Relaxed structures: Ba3CaMg

Films of Ba3CaMg with (001) faces were cut to different thicknesses. Each has the bulk's composition, and bare surfaces. Indices refer to the conventional cell of the ordered crystal (Cmcm). On the tetragonal axes of the simpler crystal in which Mg and Ca aren't told apart, (001) is of the type {110}. The in-plane lattice was held at the bulk's, and all atoms relaxed.

Ba3CaMg (Cmcm), relaxed in PBEsol:
{"group": "Cmcm", "cell": {"a": 6.254, "b": 24.183, "c": 6.232}, "sites": [["Ba", "4c", 0, 0.0629, 0.25], ["Ba", "4c", 0, 0.2504, 0.25], ["Ba", "4c", 0, 0.4354, 0.25], ["Ca", "4c", 0, 0.1563, 0.75], ["Mg", "4c", 0, 0.3412, 0.75]]}

Ba3CaMg (Cmcm), relaxed in r2SCAN+SOC:
{"group": "Cmcm", "cell": {"a": 6.438, "b": 25.045, "c": 6.409}, "sites": [["Ba", "4c", 0, 0.0652, 0.25], ["Ba", "4c", 0, 0.2502, 0.25], ["Ba", "4c", 0, 0.4328, 0.25], ["Ca", "4c", 0, 0.1578, 0.75], ["Mg", "4c", 0, 0.3396, 0.75]]}

The (001) surface of Ba3CaMg (Cmcm), 6.2 Å film, relaxed in r2SCAN:
10
Lattice="12.9185 0.0122 0 -1.6124 6.2375 0 0 0 16.1152" pbc="T T F"
Ba 0.576 3.476 6.323
Ba 5.459 4.738 6.384
Ca 3.779 0.977 6.503
Ba 9.73 5.842 6.509
Mg 8.333 2.154 7.234
Mg 2.973 4.096 8.881
Ba 1.576 0.407 9.606
Ca 7.527 5.273 9.612
Ba 5.847 1.511 9.731
Ba 10.73 2.774 9.792

The (001) surface of Ba3CaMg (Cmcm), 6.2 Å film, relaxed in PBEsol:
10
Lattice="12.4903 -0.0013 0 -1.5653 6.0553 0 0 0 16.1152" pbc="T T F"
Ba 0.574 3.378 6.401
Ba 5.283 4.596 6.361
Ba 9.421 5.665 6.54
Ca 3.707 0.958 6.556
Mg 7.981 2.063 7.22
Mg 2.944 3.991 8.895
Ba 1.505 0.389 9.575
Ca 7.218 5.096 9.56
Ba 10.351 2.676 9.715
Ba 5.642 1.458 9.754

The (001) surface of Ba3CaMg (Cmcm), 6.2 Å film, relaxed in r2SCAN+SOC:
10
Lattice="12.9337 0.0194 0 -1.6108 6.2315 0 0 0 16.1152" pbc="T T F"
Ba 0.581 3.474 6.323
Ba 5.47 4.738 6.382
Ca 3.788 0.979 6.504
Ba 9.745 5.843 6.51
Mg 8.341 2.156 7.237
Mg 2.982 4.095 8.878
Ba 1.578 0.408 9.605
Ca 7.535 5.272 9.611
Ba 5.853 1.513 9.733
Ba 10.742 2.777 9.792

The (001) surface of Ba3CaMg (Cmcm), 9.3 Å film, relaxed in r2SCAN:
15
Lattice="12.9185 0.0122 0 -1.6124 6.2375 0 0 0 19.2304" pbc="T T F"
Ca 3.738 0.966 6.139
Ba 9.734 5.843 6.326
Ba 5.318 4.702 6.474
Ba 0.748 3.52 6.744
Mg 8.28 2.14 6.971
Ba 1.635 0.423 9.615
Ba 5.85 1.512 9.615
Ba 10.601 2.74 9.615
Mg 3.089 4.126 9.615
Ca 7.552 5.279 9.615
Mg 8.28 2.14 12.259
Ba 0.748 3.52 12.486
Ba 5.318 4.702 12.756
Ba 9.734 5.843 12.904
Ca 3.738 0.966 13.091

The (001) surface of Ba3CaMg (Cmcm), 9.3 Å film, relaxed in PBEsol:
15
Lattice="12.4903 -0.0013 0 -1.5653 6.0553 0 0 0 19.2304" pbc="T T F"
Ca 3.617 0.935 6.275
Ba 9.443 5.671 6.425
Ba 5.143 4.559 6.499
Ba 0.7 3.411 6.795
Mg 7.992 2.066 7.009
Ba 1.509 0.39 9.615
Ba 5.664 1.464 9.615
Ba 10.273 2.655 9.615
Mg 3.003 4.006 9.615
Ca 7.276 5.111 9.615
Mg 7.992 2.066 12.221
Ba 0.7 3.411 12.435
Ba 5.143 4.559 12.731
Ba 9.443 5.671 12.806
Ca 3.617 0.935 12.956

The (001) surface of Ba3CaMg (Cmcm), 9.3 Å film, relaxed in r2SCAN+SOC:
15
Lattice="12.9337 0.0194 0 -1.6108 6.2315 0 0 0 19.2304" pbc="T T F"
Ca 3.746 0.968 6.137
Ba 9.747 5.844 6.328
Ba 5.327 4.701 6.474
Ba 0.754 3.519 6.743
Mg 8.289 2.143 6.974
Ba 1.639 0.424 9.615
Ba 5.854 1.513 9.615
Ba 10.614 2.744 9.615
Mg 3.098 4.125 9.615
Ca 7.558 5.278 9.615
Mg 8.289 2.143 12.257
Ba 0.754 3.519 12.488
Ba 5.327 4.701 12.757
Ba 9.747 5.844 12.903
Ca 3.746 0.968 13.093

The (001) surface of Ba3CaMg (Cmcm), 12.5 Å film, relaxed in r2SCAN:
20
Lattice="12.9185 0.0122 0 -1.6124 6.2375 0 0 0 22.3456" pbc="T T F"
Ba 5.368 4.715 6.211
Ba 9.735 5.844 6.27
Ca 3.788 0.979 6.405
Ba 0.643 3.493 6.601
Mg 8.316 2.15 6.926
Mg 3.157 4.143 9.243
Ca 7.474 5.259 9.332
Ba 1.586 0.41 9.571
Ba 6.002 1.551 9.642
Ba 10.472 2.707 9.783
Ba 0.834 3.543 12.563
Ba 5.305 4.698 12.704
Ba 9.72 5.84 12.774
Ca 3.832 0.991 13.013
Mg 8.149 2.106 13.102
Mg 2.99 4.1 15.42
Ba 10.663 2.756 15.745
Ca 7.518 5.27 15.94
Ba 1.571 0.406 16.076
Ba 5.938 1.535 16.135

The (001) surface of Ba3CaMg (Cmcm), 12.5 Å film, relaxed in PBEsol:
20
Lattice="12.4903 -0.0013 0 -1.5653 6.0553 0 0 0 22.3456" pbc="T T F"
Ba 5.172 4.567 6.394
Ba 9.428 5.667 6.397
Ca 3.637 0.94 6.478
Ba 0.615 3.389 6.725
Mg 8.035 2.077 7.023
Mg 3.01 4.008 9.411
Ca 7.258 5.106 9.467
Ba 1.465 0.379 9.597
Ba 5.794 1.498 9.658
Ba 10.184 2.632 9.788
Ba 0.741 3.422 12.558
Ba 5.131 4.556 12.688
Ba 9.461 5.675 12.749
Ca 3.667 0.948 12.879
Mg 7.915 2.046 12.934
Mg 2.89 3.977 15.322
Ba 10.311 2.665 15.62
Ba 1.497 0.387 15.949
Ca 7.288 5.114 15.867
Ba 5.753 1.487 15.952

The (001) surface of Ba3CaMg (Cmcm), 12.5 Å film, relaxed in r2SCAN+SOC:
20
Lattice="12.9337 0.0194 0 -1.6108 6.2315 0 0 0 22.3456" pbc="T T F"
Ba 5.38 4.715 6.21
Ba 9.752 5.845 6.277
Ca 3.797 0.981 6.4
Ba 0.654 3.493 6.604
Mg 8.325 2.152 6.927
Mg 3.168 4.143 9.253
Ca 7.481 5.258 9.335
Ba 1.59 0.411 9.574
Ba 6.007 1.553 9.641
Ba 10.484 2.71 9.782
Ba 0.839 3.541 12.563
Ba 5.316 4.698 12.705
Ba 9.733 5.84 12.772
Ca 3.842 0.993 13.01
Mg 8.155 2.108 13.093
Mg 2.998 4.099 15.419
Ba 10.669 2.758 15.742
Ca 7.526 5.269 15.946
Ba 1.571 0.406 16.069
Ba 5.943 1.536 16.136
